Relaxed structures: Y3In3ZrTe8

In Y3In3ZrTe8, one Y atom in 6 was replaced by La or Hf. All runs used one cell of 30 atoms, in which the atoms and the lattice relaxed.

Y3In3ZrTe8 (R-3m), relaxed in SG4 (VASP):
{"group": "R-3m", "cell": {"a": 8.41, "c": 23.703}, "sites": [["In", "9e", 0, 0.5, 0], ["Te", "6c", 0, 0, 0.2436], ["Te", "18h", 0.0138, 0.5069, 0.2414], ["Y", "9d", 0, 0.5, 0.5], ["Zr", "3b", 0, 0, 0.5]]}

Y3In3ZrTe8 (R-3m), relaxed in r2SCAN+D3(BJ) (our DFT code):
{"group": "R-3m", "cell": {"a": 8.594, "c": 23.835}, "sites": [["In", "9e", 0, 0.5, 0], ["Te", "6c", 0, 0, 0.2418], ["Te", "18h", 0.0132, 0.5066, 0.2399], ["Y", "9d", 0, 0.5, 0.5], ["Zr", "3b", 0, 0, 0.5]]}

Y3In3ZrTe8 (R-3m), relaxed in HISS (our DFT code):
{"group": "R-3m", "cell": {"a": 8.677, "c": 24.499}, "sites": [["In", "9e", 0, 0.5, 0], ["Te", "6c", 0, 0, 0.2388], ["Te", "18h", 0.0152, 0.5076, 0.2365], ["Y", "9d", 0, 0.5, 0.5], ["Zr", "3b", 0, 0, 0.5]]}

Y3In3ZrTe8 (R-3m), relaxed in HSE06 (our DFT code):
{"group": "R-3m", "cell": {"a": 8.645, "c": 24.431}, "sites": [["In", "9e", 0, 0.5, 0], ["Te", "6c", 0, 0, 0.2396], ["Te", "18h", 0.015, 0.5075, 0.2373], ["Y", "9d", 0, 0.5, 0.5], ["Zr", "3b", 0, 0, 0.5]]}

La substituting for Y in Y3In3ZrTe8 (R-3m), 1 in 6, relaxed in r2SCAN (our DFT code):
{"group": "C2/m", "cell": {"a": 15.089, "b": 8.748, "c": 16.874, "beta": 107.6}, "sites": [["In", "4i", 0.249, 0, 0.7496], ["In", "8j", 0.0005, 0.2489, 0.2488], ["La", "2d", 0, 0.5, 0.5], ["Te", "4i", 0.1234, 0.5, 0.8927], ["Te", "4i", 0.1238, 0, 0.3929], ["Te", "4i", 0.1297, 0, 0.8902], ["Te", "4i", 0.134, 0.5, 0.3859], ["Te", "8j", 0.1158, 0.2611, 0.1071], ["Te", "8j", 0.1187, 0.2316, 0.61], ["Y", "2a", 0, 0, 0], ["Y", "4e", 0.25, 0.25, 0], ["Y", "4f", 0.25, 0.25, 0.5], ["Zr", "2b", 0, 0.5, 0], ["Zr", "2c", 0, 0, 0.5]]}

La substituting for Y in Y3In3ZrTe8 (R-3m), 1 in 6, relaxed in PBEsol (our DFT code):
{"group": "C2/m", "cell": {"a": 14.732, "b": 8.546, "c": 16.559, "beta": 107.51}, "sites": [["In", "4i", 0.2495, 0, 0.751], ["In", "8j", 0.0005, 0.2493, 0.2497], ["La", "2d", 0, 0.5, 0.5], ["Te", "4i", 0.1225, 0.5, 0.8896], ["Te", "4i", 0.1228, 0, 0.3898], ["Te", "4i", 0.1287, 0, 0.887], ["Te", "4i", 0.1329, 0.5, 0.3825], ["Te", "8j", 0.1169, 0.261, 0.1102], ["Te", "8j", 0.1197, 0.2318, 0.6132], ["Y", "2a", 0, 0, 0], ["Y", "4e", 0.25, 0.25, 0], ["Y", "4f", 0.25, 0.25, 0.5], ["Zr", "2b", 0, 0.5, 0], ["Zr", "2c", 0, 0, 0.5]]}

La substituting for Y in Y3In3ZrTe8 (R-3m), 1 in 6, relaxed in SG4 (VASP):
{"group": "C2/m", "cell": {"a": 14.626, "b": 8.487, "c": 16.553, "beta": 107.41}, "sites": [["In", "4i", 0.2496, 0, 0.7513], ["In", "8j", 0.0004, 0.2494, 0.25], ["La", "2d", 0, 0.5, 0.5], ["Te", "4i", 0.1221, 0.5, 0.8885], ["Te", "4i", 0.1224, 0, 0.3887], ["Te", "4i", 0.1283, 0, 0.8859], ["Te", "4i", 0.1324, 0.5, 0.3813], ["Te", "8j", 0.1173, 0.261, 0.1113], ["Te", "8j", 0.1201, 0.2319, 0.6143], ["Y", "2a", 0, 0, 0], ["Y", "4e", 0.25, 0.25, 0], ["Y", "4f", 0.25, 0.25, 0.5], ["Zr", "2b", 0, 0.5, 0], ["Zr", "2c", 0, 0, 0.5]]}

La substituting for Y in Y3In3ZrTe8 (R-3m), 1 in 6, relaxed in r2SCAN+D3(BJ) (our DFT code):
{"group": "C2/m", "cell": {"a": 14.96, "b": 8.673, "c": 16.668, "beta": 107.66}, "sites": [["In", "4i", 0.2493, 0, 0.7506], ["In", "8j", 0.0005, 0.249, 0.2492], ["La", "2d", 0, 0.5, 0.5], ["Te", "4i", 0.1232, 0.5, 0.8907], ["Te", "4i", 0.1236, 0, 0.3909], ["Te", "4i", 0.1292, 0, 0.8886], ["Te", "4i", 0.1334, 0.5, 0.3841], ["Te", "8j", 0.1167, 0.2605, 0.1091], ["Te", "8j", 0.1196, 0.2322, 0.6121], ["Y", "2a", 0, 0, 0], ["Y", "4e", 0.25, 0.25, 0], ["Y", "4f", 0.25, 0.25, 0.5], ["Zr", "2b", 0, 0.5, 0], ["Zr", "2c", 0, 0, 0.5]]}

La substituting for Y in Y3In3ZrTe8 (R-3m), 1 in 6, relaxed in HISS (our DFT code):
{"group": "C2/m", "cell": {"a": 15.104, "b": 8.762, "c": 17.089, "beta": 107.4}, "sites": [["In", "4i", 0.2488, 0, 0.7497], ["In", "8j", 0.0003, 0.2489, 0.2481], ["La", "2d", 0, 0.5, 0.5], ["Te", "4i", 0.1238, 0.5, 0.8957], ["Te", "4i", 0.1241, 0, 0.3958], ["Te", "4i", 0.1305, 0, 0.8928], ["Te", "4i", 0.1351, 0.5, 0.3889], ["Te", "8j", 0.1145, 0.262, 0.1042], ["Te", "8j", 0.1173, 0.2306, 0.6069], ["Y", "2a", 0, 0, 0], ["Y", "4e", 0.25, 0.25, 0], ["Y", "4f", 0.25, 0.25, 0.5], ["Zr", "2b", 0, 0.5, 0], ["Zr", "2c", 0, 0, 0.5]]}

La substituting for Y in Y3In3ZrTe8 (R-3m), 1 in 6, relaxed in HSE06 (our DFT code):
{"group": "C2/m", "cell": {"a": 15.048, "b": 8.729, "c": 17.046, "beta": 107.37}, "sites": [["In", "4i", 0.249, 0, 0.7498], ["In", "8j", 0.0004, 0.2491, 0.2489], ["La", "2d", 0, 0.5, 0.5], ["Te", "4i", 0.1236, 0.5, 0.8946], ["Te", "4i", 0.1239, 0, 0.3947], ["Te", "4i", 0.1302, 0, 0.8917], ["Te", "4i", 0.1346, 0.5, 0.3876], ["Te", "8j", 0.1149, 0.2618, 0.1052], ["Te", "8j", 0.1178, 0.2308, 0.608], ["Y", "2a", 0, 0, 0], ["Y", "4e", 0.25, 0.25, 0], ["Y", "4f", 0.25, 0.25, 0.5], ["Zr", "2b", 0, 0.5, 0], ["Zr", "2c", 0, 0, 0.5]]}

Hf substituting for Y in Y3In3ZrTe8 (R-3m), 1 in 6, spin-polarized, relaxed in r2SCAN (our DFT code):
{"group": "C2/m", "cell": {"a": 14.89, "b": 8.537, "c": 16.874, "beta": 106.78}, "sites": [["Hf", "2a", 0, 0, 0], ["In", "4i", 0.2484, 0, 0.7467], ["In", "8j", 0.0007, 0.2496, 0.2492], ["Te", "4i", 0.1227, 0, 0.8921], ["Te", "4i", 0.124, 0.5, 0.8909], ["Te", "4i", 0.1242, 0, 0.3916], ["Te", "4i", 0.1292, 0.5, 0.3869], ["Te", "8j", 0.1121, 0.2469, 0.1051], ["Te", "8j", 0.1159, 0.2407, 0.609], ["Y", "2d", 0, 0.5, 0.5], ["Y", "4e", 0.25, 0.25, 0], ["Y", "4f", 0.25, 0.25, 0.5], ["Zr", "2b", 0, 0.5, 0], ["Zr", "2c", 0, 0, 0.5]]}

Hf substituting for Y in Y3In3ZrTe8 (R-3m), 1 in 6, spin-polarized, relaxed in PBEsol (our DFT code):
{"group": "C2/m", "cell": {"a": 14.528, "b": 8.338, "c": 16.591, "beta": 106.66}, "sites": [["Hf", "2a", 0, 0, 0], ["In", "4i", 0.2494, 0, 0.7501], ["In", "8j", 0.0006, 0.2497, 0.2504], ["Te", "4i", 0.1218, 0, 0.889], ["Te", "4i", 0.123, 0.5, 0.8879], ["Te", "4i", 0.1235, 0, 0.3886], ["Te", "4i", 0.1282, 0.5, 0.3839], ["Te", "8j", 0.1131, 0.2473, 0.1083], ["Te", "8j", 0.1171, 0.241, 0.612], ["Y", "2d", 0, 0.5, 0.5], ["Y", "4e", 0.25, 0.25, 0], ["Y", "4f", 0.25, 0.25, 0.5], ["Zr", "2b", 0, 0.5, 0], ["Zr", "2c", 0, 0, 0.5]]}

Hf substituting for Y in Y3In3ZrTe8 (R-3m), 1 in 6, spin-polarized, relaxed in r2SCAN+D3(BJ) (our DFT code):
{"group": "C2/m", "cell": {"a": 14.761, "b": 8.467, "c": 16.665, "beta": 106.87}, "sites": [["Hf", "2a", 0, 0, 0], ["In", "4i", 0.2493, 0, 0.749], ["In", "8j", 0.0006, 0.2497, 0.2498], ["Te", "4i", 0.1223, 0, 0.8905], ["Te", "4i", 0.1238, 0.5, 0.8889], ["Te", "4i", 0.124, 0, 0.3897], ["Te", "4i", 0.1287, 0.5, 0.3853], ["Te", "8j", 0.1131, 0.2465, 0.1071], ["Te", "8j", 0.1169, 0.2413, 0.611], ["Y", "2d", 0, 0.5, 0.5], ["Y", "4e", 0.25, 0.25, 0], ["Y", "4f", 0.25, 0.25, 0.5], ["Zr", "2b", 0, 0.5, 0], ["Zr", "2c", 0, 0, 0.5]]}
